Relaxed structures: Sn3Sb4

One point defect at a time was put into Sn3Sb4: Sn vacancy; Sb-on-Sn antisite; Sb vacancy. The perfect cell has 28 atoms. Its lattice was held, and the atoms relaxed.

Sn3Sb4 (P-43m), relaxed in PBEsol:
{"group": "P-43m", "cell": {"a": 6.165}, "sites": [["Sb", "4e", 0.2077, 0.2077, 0.7923], ["Sn", "3c", 0, 0.5, 0.5]]}

A neutral Sn vacancy in Sn3Sb4 (P-43m), 28-atom cell, spin-polarized, relaxed in PBEsol:
{"group": "I-42m", "cell": {"a": 12.33, "c": 12.33}, "sites": [["Sb", "8i", 0.1241, 0.1241, 0.5625], ["Sb", "8i", 0.1411, 0.1411, 0.1187], ["Sb", "16j", 0.1456, 0.3481, 0.8949], ["Sn", "2a", 0, 0, 0], ["Sn", "4c", 0, 0.5, 0], ["Sn", "16j", 0.0076, 0.2419, 0.7325]]}

A neutral Sb-on-Sn antisite in Sn3Sb4 (P-43m), 28-atom cell, relaxed in PBEsol:
{"group": "I-42m", "cell": {"a": 12.33, "c": 12.33}, "sites": [["Sb", "2b", 0, 0, 0.5], ["Sb", "8i", 0.1473, 0.1473, 0.1066], ["Sb", "8i", 0.1505, 0.1505, 0.6023], ["Sb", "16j", 0.1458, 0.3528, 0.8957], ["Sn", "2a", 0, 0, 0], ["Sn", "4c", 0, 0.5, 0], ["Sn", "16j", 0.0002, 0.2505, 0.7485]]}

A neutral Sb vacancy in Sn3Sb4 (P-43m), 28-atom cell, relaxed in PBEsol:
{"group": "R3m", "cell": {"a": 17.438, "c": 10.678}, "sites": [["Sb", "9b", 0.0696, 0.1392, 0.9331], ["Sb", "9b", 0.1675, 0.3349, 0.5492], ["Sb", "9b", 0.1902, 0.0951, 0.5805], ["Sb", "18c", 0.0305, 0.2593, 0.2677], ["Sn", "9b", 0.0829, 0.1658, 0.6689], ["Sn", "9b", 0.1312, 0.0656, 0.324], ["Sn", "18c", 0.0048, 0.2549, 0.0032]]}
